Relaxed structures: Ti5VC4

In Ti5VC4, every Ti atom was replaced by Cr, Zr, Hf or Ta. Each began in the structure of Ti5VC4, and the atoms and the lattice relaxed within its symmetry.

Zr5VC4 (P-3m1), held on the lattice of Ti5VC4, relaxed in PBEsol (VASP):
{"group": "P-3m1", "cell": {"a": 3.024, "c": 14.816}, "sites": [["C", "2d", "1/3", "2/3", 0.0922], ["C", "2d", "1/3", "2/3", 0.4272], ["V", "1b", 0, 0, 0.5], ["Zr", "1a", 0, 0, 0], ["Zr", "2d", "1/3", "2/3", 0.6551], ["Zr", "2d", "1/3", "2/3", 0.8265]]}
